Relaxed structures: Ag2CuAl

One point defect at a time was put into Ag2CuAl: Al vacancy; Cu vacancy; C interstitial. The perfect cell has 32 atoms. Its lattice was held, and the atoms relaxed.

Ag2CuAl (P2/m), relaxed in r2SCAN:
{"group": "P2/m", "cell": {"a": 4.719, "b": 2.867, "c": 4.763, "beta": 108.27}, "sites": [["Ag", "1a", 0, 0, 0], ["Ag", "1f", 0, 0.5, 0.5], ["Al", "1g", 0.5, 0, 0.5], ["Cu", "1e", 0.5, 0.5, 0]]}

A neutral Al vacancy in Ag2CuAl (P2/m), 32-atom cell, relaxed in r2SCAN:
{"group": "C2/m", "cell": {"a": 11.111, "b": 11.469, "c": 9.437, "beta": 125.49}, "sites": [["Ag", "4e", 0.25, 0.25, 0], ["Ag", "4f", 0.25, 0.25, 0.5], ["Ag", "4i", 0.2439, 0, 0.014], ["Ag", "4i", 0.2499, 0, 0.4922], ["Ag", "8j", 0.001, 0.1236, 0.244], ["Ag", "8j", 0.002, 0.3751, 0.248], ["Al", "2b", 0, 0.5, 0], ["Al", "2c", 0, 0, 0.5], ["Al", "2d", 0, 0.5, 0.5], ["Al", "4g", 0, 0.2444, 0], ["Al", "4h", 0, 0.2468, 0.5], ["Cu", "8j", 0.2391, 0.3625, 0.739], ["Cu", "8j", 0.2464, 0.1183, 0.75]]}

A neutral Al vacancy in Ag2CuAl (P2/m), 32-atom cell, relaxed in PBEsol:
{"group": "C2/m", "cell": {"a": 10.992, "b": 11.439, "c": 9.338, "beta": 125.19}, "sites": [["Ag", "4e", 0.25, 0.25, 0], ["Ag", "4f", 0.25, 0.25, 0.5], ["Ag", "4i", 0.2449, 0, 0.0103], ["Ag", "4i", 0.2498, 0.5, 0.5045], ["Ag", "8j", 0.0012, 0.1233, 0.2455], ["Ag", "8j", 0.0016, 0.3748, 0.2473], ["Al", "2b", 0, 0.5, 0], ["Al", "2c", 0, 0, 0.5], ["Al", "2d", 0, 0.5, 0.5], ["Al", "4g", 0, 0.2413, 0], ["Al", "4h", 0, 0.2477, 0.5], ["Cu", "8j", 0.2406, 0.3669, 0.7404], ["Cu", "8j", 0.2471, 0.1199, 0.7505]]}

A neutral Cu vacancy in Ag2CuAl (P2/m), 32-atom cell, relaxed in r2SCAN:
{"group": "C2/m", "cell": {"a": 11.111, "b": 11.469, "c": 9.437, "beta": 125.49}, "sites": [["Ag", "4e", 0.25, 0.25, 0], ["Ag", "4f", 0.25, 0.25, 0.5], ["Ag", "4i", 0.2458, 0.5, 0.9949], ["Ag", "4i", 0.2499, 0, 0.4939], ["Ag", "8j", 0.0016, 0.3752, 0.7394], ["Ag", "8j", 0.0023, 0.1245, 0.7539], ["Al", "8j", 0.2442, 0.1279, 0.2451], ["Al", "8j", 0.2459, 0.3767, 0.2489], ["Cu", "2a", 0, 0, 0], ["Cu", "2b", 0, 0.5, 0], ["Cu", "2c", 0, 0, 0.5], ["Cu", "4g", 0, 0.2561, 0], ["Cu", "4h", 0, 0.2356, 0.5]]}

A neutral Cu vacancy in Ag2CuAl (P2/m), 32-atom cell, relaxed in PBEsol:
{"group": "C2/m", "cell": {"a": 10.992, "b": 11.439, "c": 9.338, "beta": 125.19}, "sites": [["Ag", "4e", 0.25, 0.25, 0], ["Ag", "4f", 0.25, 0.25, 0.5], ["Ag", "4i", 0.2465, 0.5, 0.995], ["Ag", "4i", 0.25, 0.5, 0.5047], ["Ag", "8j", 0.001, 0.3752, 0.7415], ["Ag", "8j", 0.0018, 0.1245, 0.7533], ["Al", "8j", 0.2465, 0.3765, 0.2486], ["Al", "8j", 0.2471, 0.1272, 0.248], ["Cu", "2a", 0, 0, 0], ["Cu", "2b", 0, 0.5, 0], ["Cu", "2c", 0, 0, 0.5], ["Cu", "4g", 0, 0.2544, 0], ["Cu", "4h", 0, 0.2374, 0.5]]}

A neutral C interstitial in Ag2CuAl (P2/m), 32-atom cell, relaxed in r2SCAN:
33
Lattice="3.1854 5.7347 4.5517 -3.1854 5.7347 -4.5517 -9.437 0 -0.0836" pbc="T T T"
Ag -12.615 5.73 -4.627
Ag -8.733 4.301 -2.395
Ag -8.719 7.164 -2.358
Ag -3.95 4.301 -2.284
Al -1.605 5.731 -2.283
Al -6.333 5.765 -2.339
Ag -3.964 7.154 -2.303
Al -1.656 8.493 -2.052
Cu -6.989 4.301 -0.346
Cu -7.048 1.297 -0.139
Ag -9.432 2.865 -0.1
Cu -2.373 4.301 -0.077
Ag -9.432 5.737 -0.1
Cu -7.048 7.305 -0.139
Ag -9.43 8.607 -0.075
Ag -4.688 8.602 -0.054
Cu -7.082 10.036 -0.124
Cu -2.373 1.463 0.029
Ag -4.732 2.853 -0.046
Ag -4.732 5.749 -0.046
Cu -2.373 7.139 0.029
Cu -2.381 10.036 0.115
C -8.094 4.301 1.249
Al -3.176 2.857 2.211
Ag -5.52 4.301 2.183
Ag -0.939 4.301 2.208
Al -3.176 5.745 2.211
Ag -5.533 7.173 2.194
Ag -0.779 7.182 2.248
Al -3.148 8.572 2.213
Al 1.58 8.605 2.269
Al 1.529 5.844 2.5
Ag -1.502 5.735 4.498

A neutral C interstitial in Ag2CuAl (P2/m), 32-atom cell, relaxed in PBEsol:
33
Lattice="3.1394 5.7193 4.5113 -3.1394 5.7193 -4.5113 -9.3375 0 -0.0572" pbc="T T T"
Ag -12.47 5.713 -4.564
Ag -8.626 4.29 -2.344
Ag -3.902 4.29 -2.263
Al -6.254 5.746 -2.305
Al -1.58 5.718 -2.262
Ag -8.608 7.147 -2.315
Ag -3.913 7.135 -2.276
Al -1.614 8.474 -2.058
Cu -6.906 4.29 -0.293
Cu -6.984 1.335 -0.094
Ag -9.338 2.854 -0.075
Cu -2.344 4.29 -0.071
Ag -9.338 5.725 -0.075
Cu -6.984 7.244 -0.094
Ag -9.331 8.586 -0.052
Cu -7.011 10.009 -0.088
Cu -2.345 1.45 0.025
Ag -4.667 2.847 -0.032
Ag -4.667 5.732 -0.032
Cu -2.345 7.129 0.025
Ag -4.653 8.577 -0.038
Cu -2.359 10.009 0.094
C -8.105 4.29 1.225
Al -3.145 2.845 2.216
Ag -5.465 4.29 2.181
Ag -0.93 4.29 2.206
Al -3.145 5.734 2.216
Ag -5.468 7.152 2.196
Ag -0.773 7.164 2.235
Al -3.115 8.552 2.206
Al 1.56 8.581 2.249
Al 1.526 5.824 2.454
Ag -1.513 5.721 4.473
